Relaxed structures: GaAl3N4

Films of GaAl3N4 with (11-20) faces were cut to different thicknesses. Each has the bulk's composition, and bare surfaces. Indices refer to the conventional cell of the ordered crystal (R-3m). On the cubic axes of the simpler crystal in which Al and Ga aren't told apart, (11-20) is of the type {110}. The in-plane lattice was held at the bulk's, and all atoms relaxed.

GaAl3N4 (R-3m), relaxed in PBE (VASP):
{"group": "R-3m", "cell": {"a": 2.914, "c": 28.579}, "sites": [["Al", "3a", 0, 0, 0], ["Al", "6c", 0, 0, 0.2513], ["Ga", "3b", 0, 0, 0.5], ["N", "6c", 0, 0, 0.1223], ["N", "6c", 0, 0, 0.3743]]}

The (11-20) surface of GaAl3N4 (R-3m), 4.4 Å film, relaxed in PBE (VASP):
24
Lattice="9.6738 0 0 -0.8776 4.9699 0 0 0 15.9138" pbc="T T F"
Ga 4.837 0 6.441
N 8.375 0.676 6.55
N 5.8 1.993 6.538
N 2.996 2.977 6.538
N 0.422 4.293 6.55
Al 2.174 1.113 6.602
Al -0.439 2.485 6.611
Al 6.622 3.857 6.602
Al 0 0 7.957
N 3.467 0.512 7.957
Al 7.045 1.319 7.957
N 0.868 1.813 7.957
Ga 4.398 2.485 7.957
N 7.928 3.157 7.957
Al 1.751 3.651 7.957
N 5.329 4.457 7.957
Al 2.174 1.113 9.312
Al -0.439 2.485 9.302
Al 6.622 3.857 9.312
N 8.375 0.676 9.364
N 5.8 1.993 9.376
N 2.996 2.977 9.376
N 0.422 4.293 9.364
Ga 4.837 0 9.472

The (11-20) surface of GaAl3N4 (R-3m), 5.8 Å film, relaxed in PBE (VASP):
32
Lattice="9.6738 0 0 -0.8776 4.9699 0 0 0 17.3706" pbc="T T F"
Ga 4.837 0 6.528
N 5.794 1.947 6.512
N 3.002 3.023 6.512
N 8.378 0.651 6.564
N 0.419 4.319 6.564
Al 2.16 1.165 6.677
Al -0.439 2.485 6.695
Al 6.636 3.805 6.677
Al 0 0 7.817
Al 7.046 1.275 7.797
Ga 4.398 2.485 7.772
Al 1.75 3.695 7.797
N 3.476 0.55 7.898
N 0.876 1.845 7.928
N 7.92 3.124 7.928
N 5.32 4.42 7.898
N 8.359 0.64 9.443
N 0.437 4.33 9.443
N 5.759 1.935 9.472
N 3.037 3.035 9.472
Ga 4.837 0 9.599
Al 2.189 1.21 9.574
Al -0.439 2.485 9.553
Al 6.607 3.76 9.574
Al 0 0 10.676
Al 7.075 1.32 10.694
Al 1.721 3.65 10.694
N 0.857 1.834 10.806
Ga 4.398 2.485 10.843
N 7.939 3.136 10.806
N 3.441 0.538 10.858
N 5.355 4.432 10.858

The (11-20) surface of GaAl3N4 (R-3m), 7.3 Å film, relaxed in PBE (VASP):
40
Lattice="9.6738 0 0 -0.8776 4.9699 0 0 0 18.8275" pbc="T T F"
Ga 4.837 0 6.471
N 5.798 1.935 6.528
N 2.998 3.034 6.528
N 8.383 0.652 6.583
Al 2.146 1.154 6.642
Al 6.65 3.815 6.642
N 0.414 4.318 6.583
Al -0.439 2.485 6.668
Ga 4.398 2.485 7.822
Al 0 0 7.91
N 3.461 0.567 7.917
Al 7.051 1.269 7.884
Al 1.746 3.701 7.884
N 5.335 4.402 7.917
N 0.873 1.848 7.955
N 7.923 3.121 7.955
Ga 4.837 0 9.414
N 8.371 0.63 9.414
Al 2.187 1.227 9.414
N 5.785 1.892 9.414
Al -0.439 2.485 9.414
N 3.011 3.078 9.414
Al 6.609 3.743 9.414
N 0.426 4.339 9.414
Al 0 0 10.917
N 3.461 0.567 10.91
Al 7.051 1.269 10.943
N 0.873 1.848 10.873
N 7.923 3.121 10.873
Al 1.746 3.701 10.943
N 5.335 4.402 10.91
Ga 4.398 2.485 11.005
N 8.383 0.652 12.245
Al 2.146 1.154 12.185
Al -0.439 2.485 12.159
Al 6.65 3.815 12.185
N 0.414 4.318 12.245
N 5.798 1.935 12.3
N 2.998 3.034 12.3
Ga 4.837 0 12.356
